Relaxed structures: PbSn2S3

A uniaxial stress strained PbSn2S3 along [1-100]. Positive strain is tensile. Indices refer to the conventional cell of the ordered crystal (P-3m1). On the cubic axes of the simpler crystal in which Sn and Pb aren't told apart, [1-100] is of the type <211>. The atoms and the rest of the lattice relaxed, so that the only stress is the imposed one.

PbSn2S3 (P-3m1), relaxed in optPBE-vdW (VASP):
{"group": "P-3m1", "cell": {"a": 4.197, "c": 10.284}, "sites": [["Pb", "1a", 0, 0, 0], ["S", "1b", 0, 0, 0.5], ["S", "2d", "1/3", "2/3", 0.8269], ["Sn", "2d", "1/3", "2/3", 0.3361]]}

PbSn2S3 (P-3m1), -0.75% uniaxial strain along [1-100], relaxed in r2SCAN (VASP):
{"group": "C2/m", "cell": {"a": 7.132, "b": 4.155, "c": 10.192, "beta": 90.21}, "sites": [["Pb", "2a", 0, 0, 0], ["S", "2c", 0, 0, 0.5], ["S", "4i", 0.1666, 0.5, 0.1742], ["Sn", "4i", "1/6", 0.5, 0.6634]]}

PbSn2S3 (P-3m1), -0.75% uniaxial strain along [1-100], relaxed in PBEsol (GPAW):
{"group": "C2/m", "cell": {"a": 7.033, "b": 4.098, "c": 10.064, "beta": 90.23}, "sites": [["Pb", "2a", 0, 0, 0], ["S", "2c", 0, 0, 0.5], ["S", "4i", 0.1666, 0.5, 0.1745], ["Sn", "4i", 0.1666, 0.5, 0.6633]]}

PbSn2S3 (P-3m1), -0.75% uniaxial strain along [1-100], relaxed in optPBE-vdW (VASP):
{"group": "C2/m", "cell": {"a": 7.216, "b": 4.203, "c": 10.315, "beta": 90.19}, "sites": [["Pb", "2a", 0, 0, 0], ["S", "2c", 0, 0, 0.5], ["S", "4i", 0.1666, 0.5, 0.1731], ["Sn", "4i", 0.1667, 0.5, 0.6639]]}

PbSn2S3 (P-3m1), -1.5% uniaxial strain along [1-100], relaxed in r2SCAN (VASP):
{"group": "C2/m", "cell": {"a": 7.078, "b": 4.163, "c": 10.222, "beta": 90.44}, "sites": [["Pb", "2a", 0, 0, 0], ["S", "2c", 0, 0, 0.5], ["S", "4i", 0.1665, 0.5, 0.1742], ["Sn", "4i", 0.1667, 0.5, 0.6634]]}

PbSn2S3 (P-3m1), -1.5% uniaxial strain along [1-100], relaxed in PBEsol (GPAW):
{"group": "C2/m", "cell": {"a": 6.98, "b": 4.105, "c": 10.096, "beta": 90.48}, "sites": [["Pb", "2a", 0, 0, 0], ["S", "2c", 0, 0, 0.5], ["S", "4i", 0.1665, 0.5, 0.1746], ["Sn", "4i", 0.1666, 0.5, 0.6633]]}

PbSn2S3 (P-3m1), -1.5% uniaxial strain along [1-100], relaxed in optPBE-vdW (VASP):
{"group": "C2/m", "cell": {"a": 7.162, "b": 4.211, "c": 10.344, "beta": 90.42}, "sites": [["Pb", "2a", 0, 0, 0], ["S", "2c", 0, 0, 0.5], ["S", "4i", 0.1665, 0.5, 0.1731], ["Sn", "4i", 0.1667, 0.5, 0.664]]}

PbSn2S3 (P-3m1), -2.25% uniaxial strain along [1-100], relaxed in r2SCAN (VASP):
{"group": "C2/m", "cell": {"a": 7.025, "b": 4.171, "c": 10.251, "beta": 90.69}, "sites": [["Pb", "2a", 0, 0, 0], ["S", "2c", 0, 0, 0.5], ["S", "4i", 0.1664, 0.5, 0.1742], ["Sn", "4i", 0.1667, 0.5, 0.6634]]}

PbSn2S3 (P-3m1), -2.25% uniaxial strain along [1-100], relaxed in PBEsol (GPAW):
{"group": "C2/m", "cell": {"a": 6.927, "b": 4.113, "c": 10.126, "beta": 90.73}, "sites": [["Pb", "2a", 0, 0, 0], ["S", "2c", 0, 0, 0.5], ["S", "4i", 0.1665, 0.5, 0.1746], ["Sn", "4i", 0.1666, 0.5, 0.6633]]}

PbSn2S3 (P-3m1), -2.25% uniaxial strain along [1-100], relaxed in optPBE-vdW (VASP):
{"group": "C2/m", "cell": {"a": 7.108, "b": 4.219, "c": 10.372, "beta": 90.66}, "sites": [["Pb", "2a", 0, 0, 0], ["S", "2c", 0, 0, 0.5], ["S", "4i", 0.1664, 0.5, 0.1732], ["Sn", "4i", 0.1667, 0.5, 0.6639]]}

PbSn2S3 (P-3m1), -2.25% uniaxial strain along [1-100], other dimensions held, relaxed in r2SCAN (VASP):
{"group": "C2/m", "cell": {"a": 7.024, "b": 4.149, "c": 10.161, "beta": 90.0}, "sites": [["Pb", "2a", 0, 0, 0], ["S", "2c", 0, 0, 0.5], ["S", "4i", 0.1665, 0.5, 0.1745], ["Sn", "4i", 0.1666, 0.5, 0.6633]]}

PbSn2S3 (P-3m1), -2.25% uniaxial strain along [1-100], other dimensions held, relaxed in PBEsol (GPAW):
{"group": "C2/m", "cell": {"a": 6.927, "b": 4.091, "c": 10.033, "beta": 90.0}, "sites": [["Pb", "2a", 0, 0, 0], ["S", "2c", 0, 0, 0.5], ["S", "4i", 0.1666, 0.5, 0.1748], ["Sn", "4i", 0.1666, 0.5, 0.6632]]}

PbSn2S3 (P-3m1), -2.25% uniaxial strain along [1-100], other dimensions held, relaxed in optPBE-vdW (VASP):
{"group": "C2/m", "cell": {"a": 7.107, "b": 4.198, "c": 10.283, "beta": 90.0}, "sites": [["Pb", "2a", 0, 0, 0], ["S", "2c", 0, 0, 0.5], ["S", "4i", 0.1664, 0.5, 0.1734], ["Sn", "4i", 0.1667, 0.5, 0.6638]]}
